Relaxed structures: CsOs2O6

One point defect at a time was put into CsOs2O6: Cs vacancy; Os vacancy. The perfect cell has 36 atoms. Its lattice was held, and the atoms relaxed.

CsOs2O6 (I41/amd), relaxed in PBEsol (VASP):
{"group": "I4_1/amd", "origin": 2, "cell": {"a": 7.194, "c": 10.174}, "sites": [["Cs", "4a", 0, 0.25, 0.875], ["O", "8e", 0, 0.25, 0.1861], ["O", "16g", 0.1897, 0.0603, 0.375], ["Os", "8d", 0, 0, 0.5]]}

A neutral Cs vacancy in CsOs2O6 (I41/amd), 36-atom cell, relaxed in PBEsol (VASP):
{"group": "P-4m2", "cell": {"a": 7.194, "c": 10.174}, "sites": [["Cs", "1a", 0, 0, 0], ["Cs", "2g", 0, 0.5, 0.7382], ["O", "2e", 0, 0, 0.3143], ["O", "2f", 0.5, 0.5, 0.1718], ["O", "2g", 0, 0.5, 0.0517], ["O", "2g", 0, 0.5, 0.4419], ["O", "4h", 0.3028, 0.3028, 0], ["O", "4i", 0.1896, 0.1896, 0.5], ["O", "8l", 0.1847, 0.3141, 0.2489], ["Os", "4j", 0, 0.2512, 0.3758], ["Os", "4k", 0.2488, 0.5, 0.123]]}

A neutral Os vacancy in CsOs2O6 (I41/amd), 36-atom cell, relaxed in PBEsol (VASP):
{"group": "P2/m", "cell": {"a": 7.194, "b": 7.194, "c": 10.174, "beta": 90.0}, "sites": [["Cs", "2m", 0.2669, 0, 0.6476], ["Cs", "2n", 0.2565, 0.5, 0.8833], ["O", "2m", 0.2352, 0, 0.9508], ["O", "2m", 0.2432, 0, 0.3167], ["O", "2n", 0.2413, 0.5, 0.177], ["O", "2n", 0.2544, 0.5, 0.5652], ["O", "4o", 0.0498, 0.1961, 0.1282], ["O", "4o", 0.075, 0.3193, 0.3737], ["O", "4o", 0.4298, 0.2001, 0.1381], ["O", "4o", 0.4428, 0.3112, 0.3756], ["Os", "1a", 0, 0, 0], ["Os", "1f", 0, 0.5, 0.5], ["Os", "1h", 0.5, 0.5, 0.5], ["Os", "4o", 0.2471, 0.2474, 0.2463]]}
